Relaxed structures: ScGaAl2P4

Biaxial strain was applied to ScGaAl2P4 in the (001) plane. Positive strain is tensile. The atoms and the rest of the lattice relaxed, so that the only stress is the imposed one.

ScGaAl2P4 (P4/mmm), +1% biaxial strain in the (001) plane, relaxed in r2SCAN:
{"group": "P4/mmm", "cell": {"a": 3.678, "c": 10.206}, "sites": [["Al", "2g", 0, 0, 0.2529], ["Ga", "1d", 0.5, 0.5, 0.5], ["P", "1a", 0, 0, 0], ["P", "1b", 0, 0, 0.5], ["P", "2h", 0.5, 0.5, 0.2594], ["Sc", "1c", 0.5, 0.5, 0]]}

ScGaAl2P4 (P4/mmm), +2% biaxial strain in the (001) plane, relaxed in r2SCAN:
{"group": "P4/mmm", "cell": {"a": 3.715, "c": 10.145}, "sites": [["Al", "2g", 0, 0, 0.2527], ["Ga", "1d", 0.5, 0.5, 0.5], ["P", "1a", 0, 0, 0], ["P", "1b", 0, 0, 0.5], ["P", "2h", 0.5, 0.5, 0.2598], ["Sc", "1c", 0.5, 0.5, 0]]}

ScGaAl2P4 (P4/mmm), +3% biaxial strain in the (001) plane, relaxed in r2SCAN:
{"group": "P4/mmm", "cell": {"a": 3.751, "c": 10.089}, "sites": [["Al", "2g", 0, 0, 0.2524], ["Ga", "1d", 0.5, 0.5, 0.5], ["P", "1a", 0, 0, 0], ["P", "1b", 0, 0, 0.5], ["P", "2h", 0.5, 0.5, 0.2601], ["Sc", "1c", 0.5, 0.5, 0]]}

ScGaAl2P4 (P4/mmm), +3% biaxial strain in the (001) plane, other dimensions held, relaxed in r2SCAN:
{"group": "P4/mmm", "cell": {"a": 3.751, "c": 10.276}, "sites": [["Al", "2g", 0, 0, 0.2536], ["Ga", "1d", 0.5, 0.5, 0.5], ["P", "1a", 0, 0, 0], ["P", "1b", 0, 0, 0.5], ["P", "2h", 0.5, 0.5, 0.2599], ["Sc", "1c", 0.5, 0.5, 0]]}
